Trigonal GeHf3C3Sn from first principles

This crystal was derived from GeSi3C3Sn (R3m; itself made from SiC by substitution) by replacing Si by Hf.

VASP relaxed the cell in PBEsol, with PBE PAW potentials (C, Ge_d, Sn_d, Hf_pv), a 520 eV cutoff, Gaussian smearing of 0.1 eV. A copy was also relaxed with the machine-learned potential PET-OMAD-S.

Computing times, on virtual CPUs of a shared server
Method | k-points | One run
PBEsol (VASP) | 10×10×10 | 2.4 min on 4 CPUs
TPSS (VASP) | 10×10×10 | 3.9 min on 6 CPUs
PET-OMAD-S | n/a | under 1 s on 1 CPU
One run is the wall time to compute the 8-atom cell from scratch, at fixed geometry with those k-points, plus any analysis of its bands, orbitals and charges, which differs between methods.

A machine-learned potential finds that this structure, once disturbed, distorts and gains at least 68 meV per atom. The density of states is a broadened average over interpolated bands, and can be 20% or more from the value at the Fermi level itself. The formation energy's elemental references include diamond-cubic C.

The crystal is trigonal (R3m). Its primitive cell in JSON:
{"lattice_angstrom": [[3.47, 0.0, 0.0], [-1.735, -3.0051, 0.0], [0.0, 2.0034, -13.4939]], "species": ["C", "C", "C", "Hf", "Hf", "Hf", "Ge", "Sn"], "fractional": [[0.0112, 0.0224, 0.0337], [0.7516, 0.5031, 0.2547], [0.4895, 0.979, 0.4684], [0.8054, 0.6108, 0.4163], [0.5405, 0.081, 0.6216], [0.3263, 0.6526, 0.9789], [0.2597, 0.5194, 0.779], [0.0658, 0.1317, 0.1975]]}

Method | Formation energy (eV/atom) | Volume per atom (Å³) | Density of states at E_F (states/eV per atom)
PBEsol | 0.105 | 17.59 | 0.25
PET-OMAD-S | 0.134 | 17.68 | n/a

It has no band gap in PBEsol.

At 0 K, PET-OMAD-S finds a vibration that is very soft or unstable. In PBEsol it is unstable against its elements.